Relaxed structures: SnGeTeSe

In SnGeTeSe, every Ge atom was replaced by Cd or Pb. Each began in the structure of SnGeTeSe, and the atoms and the lattice relaxed within its symmetry.

SnGeTeSe (P1), relaxed in PBE (VASP):
8
Lattice="-4.4314 4.3304 -0.0614 -4.4424 -4.342 -0.0302 4.0794 -0.0173 6.183" pbc="T T T"
Ge -4.471 -0.31 -0.001
Ge -0.147 0.12 0.179
Te -4.43 -0.019 2.826
Se 0.02 0.061 2.818
Sn -2.41 2.266 2.911
Sn -2.374 -2.296 3.066
Se -2.17 -2.225 6.05
Te -2.419 2.29 6.008

SnPbTeSe (P1), relaxed in PBE (VASP):
8
Lattice="-4.5844 4.4826 -0.1344 -4.5821 -4.4805 -0.1144 4.3199 -0.0156 6.4434" pbc="T T T"
Pb -4.599 -4.377 -0.083
Te -4.508 -0.021 2.958
Sn -2.461 2.377 2.998
Se 0.223 0.001 3.097
Sn -2.45 -2.38 3.205
Se -2.378 -2.27 6.12
Te -2.394 2.236 6.118
Pb -0.29 -0.114 6.183

SnCdTeSe (P1), held on the lattice of SnGeTeSe, relaxed in PBE (VASP):
8
Lattice="-4.4845 4.2618 -0.041 -4.4918 -4.2696 -0.0386 4.1181 0.0018 6.1842" pbc="T T T"
Cd -0.154 0.134 0.164
Te -4.435 -0.009 2.94
Sn -2.379 2.23 2.906
Se 0.157 0.012 2.97
Sn -2.374 -2.234 3.122
Se -2.42 -2.145 5.935
Te -2.448 2.137 5.943
Cd -0.477 -0.147 6.112
